Relaxed structures: La6InSn2

In La6InSn2, every Sn atom was replaced by Ga, Ge or Pb. Each began in the structure of La6InSn2, and the atoms and the lattice relaxed within its symmetry.

La6InSn2 (P-62m), relaxed in PBEsol:
{"group": "P-62m", "cell": {"a": 8.68, "c": 4.412}, "sites": [["In", "1a", 0, 0, 0], ["La", "3f", 0, 0.4123, 0], ["La", "3g", 0, 0.7275, 0.5], ["Sn", "2d", "1/3", "2/3", 0.5]]}

La6InSn2 (P-62m), relaxed in r2SCAN+SOC:
{"group": "P-62m", "cell": {"a": 8.775, "c": 4.576}, "sites": [["In", "1a", 0, 0, 0], ["La", "3f", 0, 0.4166, 0], ["La", "3g", 0, 0.7277, 0.5], ["Sn", "2d", "1/3", "2/3", 0.5]]}

La6InSn2 (P-62m), relaxed in HSE06:
{"group": "P-62m", "cell": {"a": 8.789, "c": 4.566}, "sites": [["In", "1a", 0, 0, 0], ["La", "3f", 0, 0.4145, 0], ["La", "3g", 0, 0.7271, 0.5], ["Sn", "2d", "1/3", "2/3", 0.5]]}

La6InGa2 (P-62m), relaxed in PBEsol:
{"group": "P-62m", "cell": {"a": 8.242, "c": 4.552}, "sites": [["Ga", "2d", "1/3", "2/3", 0.5], ["In", "1a", 0, 0, 0], ["La", "3f", 0, 0.419, 0], ["La", "3g", 0, 0.7186, 0.5]]}

La6InGa2 (P-62m), relaxed in r2SCAN+SOC:
{"group": "P-62m", "cell": {"a": 8.368, "c": 4.678}, "sites": [["Ga", "2d", "1/3", "2/3", 0.5], ["In", "1a", 0, 0, 0], ["La", "3f", 0, 0.4204, 0], ["La", "3g", 0, 0.7189, 0.5]]}

La6InGa2 (P-62m), relaxed in HSE06:
{"group": "P-62m", "cell": {"a": 8.386, "c": 4.698}, "sites": [["Ga", "2d", "1/3", "2/3", 0.5], ["In", "1a", 0, 0, 0], ["La", "3f", 0, 0.4196, 0], ["La", "3g", 0, 0.7202, 0.5]]}

La6InGe2 (P-62m), relaxed in PBEsol:
{"group": "P-62m", "cell": {"a": 8.278, "c": 4.446}, "sites": [["Ge", "2d", "1/3", "2/3", 0.5], ["In", "1a", 0, 0, 0], ["La", "3f", 0, 0.4296, 0], ["La", "3g", 0, 0.7192, 0.5]]}

La6InGe2 (P-62m), relaxed in r2SCAN+SOC:
{"group": "P-62m", "cell": {"a": 8.406, "c": 4.554}, "sites": [["Ge", "2d", "1/3", "2/3", 0.5], ["In", "1a", 0, 0, 0], ["La", "3f", 0, 0.4296, 0], ["La", "3g", 0, 0.719, 0.5]]}

La6InGe2 (P-62m), relaxed in HSE06:
{"group": "P-62m", "cell": {"a": 8.415, "c": 4.559}, "sites": [["Ge", "2d", "1/3", "2/3", 0.5], ["In", "1a", 0, 0, 0], ["La", "3f", 0, 0.4269, 0], ["La", "3g", 0, 0.7195, 0.5]]}

La6InPb2 (P-62m), relaxed in PBEsol:
{"group": "P-62m", "cell": {"a": 8.752, "c": 4.426}, "sites": [["In", "1a", 0, 0, 0], ["La", "3f", 0, 0.4088, 0], ["La", "3g", 0, 0.7297, 0.5], ["Pb", "2d", "1/3", "2/3", 0.5]]}

La6InPb2 (P-62m), relaxed in r2SCAN+SOC:
{"group": "P-62m", "cell": {"a": 8.836, "c": 4.578}, "sites": [["In", "1a", 0, 0, 0], ["La", "3f", 0, 0.4113, 0], ["La", "3g", 0, 0.7291, 0.5], ["Pb", "2d", "1/3", "2/3", 0.5]]}

La6InPb2 (P-62m), relaxed in HSE06:
{"group": "P-62m", "cell": {"a": 8.858, "c": 4.576}, "sites": [["In", "1a", 0, 0, 0], ["La", "3f", 0, 0.4109, 0], ["La", "3g", 0, 0.7288, 0.5], ["Pb", "2d", "1/3", "2/3", 0.5]]}

La6InGe2 (P-62m), held on the lattice of La6InSn2, relaxed in r2SCAN:
{"group": "P-62m", "cell": {"a": 8.758, "c": 4.601}, "sites": [["Ge", "2d", "1/3", "2/3", 0.5], ["In", "1a", 0, 0, 0], ["La", "3f", 0, 0.4174, 0], ["La", "3g", 0, 0.7141, 0.5]]}

La6InGe2 (P-62m), held on the lattice of La6InSn2, relaxed in PBEsol:
{"group": "P-62m", "cell": {"a": 8.679, "c": 4.413}, "sites": [["Ge", "2d", "1/3", "2/3", 0.5], ["In", "1a", 0, 0, 0], ["La", "3f", 0, 0.4145, 0], ["La", "3g", 0, 0.7123, 0.5]]}

La6InGe2 (P-62m), held on the lattice of La6InSn2, relaxed in r2SCAN+SOC:
{"group": "P-62m", "cell": {"a": 8.775, "c": 4.576}, "sites": [["Ge", "2d", "1/3", "2/3", 0.5], ["In", "1a", 0, 0, 0], ["La", "3f", 0, 0.4163, 0], ["La", "3g", 0, 0.7134, 0.5]]}

La6InGe2 (P-62m), held on the lattice of La6InSn2, relaxed in HSE06:
{"group": "P-62m", "cell": {"a": 8.787, "c": 4.569}, "sites": [["Ge", "2d", "1/3", "2/3", 0.5], ["In", "1a", 0, 0, 0], ["La", "3f", 0, 0.4146, 0], ["La", "3g", 0, 0.7147, 0.5]]}
